Trigonal Ag3TeSe3Br from first principles

The starting structure is a calculated one, made by putting other elements into a structure from the Materials Project or the Crystallography Open Database and relaxing it with the learned potential PET-OMat.

Structure relaxed by r2SCAN in the program VASP. Also run on that structure: the hybrid HSE06 (VASP). Relaxed separately: PBEsol (GPAW) and the machine-learned potential PET-OMat-S.

Computing times, on virtual CPUs of a shared Intel Xeon server
Method | k-points | One run
r2SCAN (VASP) | 7×7×7 | not given
r2SCAN (GPAW) | 7×7×7 | 6.7 min on 8 CPUs
PBEsol (GPAW) | 7×7×7 | 1.9 min on 4 CPUs
r2SCAN+D3(BJ) (VASP) | 7×7×7 | not given
TASK (GPAW) | 7×7×7 | 3.6 min on 8 CPUs
ωB97X (VASP) | 4×4×4 | not given
HSE06 (VASP) | 4×4×4 | not given
PET-OMat-S | n/a | under 1 s on 1 CPU
One run is the wall time to compute the 8-atom cell from scratch, at fixed geometry with those k-points, plus any analysis of its bands, orbitals and charges, which differs between methods.

Spin-orbit coupling is left out of the properties listed below, though the crystal holds Te. The formation energy's elemental references include the Br2 molecule.

Property | Method and value
Band gap (eV) | r2SCAN gives 1.03, HSE06 gives 1.65, PBEsol gives 0.56
Formation energy (eV/atom) | r2SCAN gives −0.206, PBEsol gives −0.111, PET-OMat-S gives −0.179
Volume per atom (Å³) | r2SCAN gives 28.57, PBEsol gives 27.34, PET-OMat-S gives 29.56
Bulk modulus (GPa) | PBEsol gives 39, PET-OMat-S gives 30
Harmonic-mean electron mass (m_e) | r2SCAN gives 0.203
Harmonic-mean hole mass (m_e) | r2SCAN gives 0.84

In r2SCAN the gap is indirect; the valence edge is mainly Se p and Ag d. ωB97X typically makes a semiconductor's gap 4.2 eV too wide. The hybrid ωB97X in the program VASP disagrees on the band gap, giving 6.05 eV.

At 0 K, PBEsol finds a vibration that is very soft or unstable.

Trigonal, R3m (No. 160, hexagonal axes), with a = 8.158 Å, c = 11.894 Å
Se 9b (0.3555, 0.1778, 0.1035)
Br 3a (0, 0, 0.3165)
Ag 9b (0.3984, 0.1992, 0.3267)
Te 3a (0, 0, 0.6633)

Te has 3 Se at 2.54 Å.